Relaxed structures: HfSn3S8

One point defect at a time was put into HfSn3S8: S vacancy (next to 3 Sn); S vacancy (next to 1 Hf and 2 Sn). The perfect cell has 24 atoms. Its lattice was held, and the atoms relaxed.

HfSn3S8 (R-3m), relaxed in PBE (Quantum ESPRESSO):
{"group": "R-3m", "cell": {"a": 7.469, "c": 18.118}, "sites": [["Hf", "3b", 0, 0, 0.5], ["S", "6c", 0, 0, 0.2533], ["S", "18h", 0.0098, 0.5049, 0.2499], ["Sn", "9e", 0, 0.5, 0]]}

A neutral S vacancy (next to 3 Sn) in HfSn3S8 (R-3m), 24-atom cell, relaxed in PBE (Quantum ESPRESSO):
23
Lattice="-7.4685 0 0 -3.7343 6.4679 0 0 -4.312 -12.0784" pbc="T T T"
Sn -5.369 -1.218 -11.611
S -9.321 1.064 -10.787
S -7.777 -2.068 -10.417
S -5.837 1.293 -10.417
Hf -7.757 0.161 -9.089
S -5.774 -0.984 -7.704
S -1.922 -0.977 -7.486
S -7.589 2.145 -7.486
S -3.809 2.193 -7.507
Sn -7.474 -2.129 -6.093
Sn -5.632 1.06 -6.093
Sn -1.915 1.1 -5.971
S -7.435 -0.025 -4.593
S -5.606 3.231 -4.552
S -3.774 0.099 -4.523
S -9.446 3.21 -4.523
Hf -3.9 2.246 -3.036
S -1.86 1.068 -1.598
S -5.384 0.974 -1.451
S -7.044 4.061 -1.465
S -3.54 4.167 -1.451
Sn -9.044 3.205 -0.242
Sn -7.302 6.221 -0.242

A neutral S vacancy (next to 1 Hf and 2 Sn) in HfSn3S8 (R-3m), 24-atom cell, relaxed in PBE (Quantum ESPRESSO):
23
Lattice="-7.4685 0 0 -3.7343 6.4679 0 0 -4.312 -12.0784" pbc="T T T"
Sn -5.404 -0.892 -12.007
Sn -7.746 2.047 -11.808
S -3.674 -2.258 -10.632
S -9.388 0.667 -10.591
S -7.123 -2.175 -10.485
S -5.683 1.133 -10.398
Hf -7.458 -0.185 -9.101
S -7.534 2.022 -7.573
S -5.641 -1.079 -7.463
S -1.838 -1.054 -7.519
S -3.798 2.204 -7.466
Sn -5.682 1.069 -6.068
Sn -0.034 -2.106 -6.026
Sn -1.922 1.109 -6.025
S -5.841 3.328 -4.617
S -7.543 0.027 -4.546
S -3.808 0.204 -4.459
S -9.539 3.19 -4.422
Hf -4.173 2.411 -3.175
S -3.649 4.252 -1.599
S -5.481 1.161 -1.474
S -7.118 4.676 -1.431
Sn -9.042 2.911 -0.226
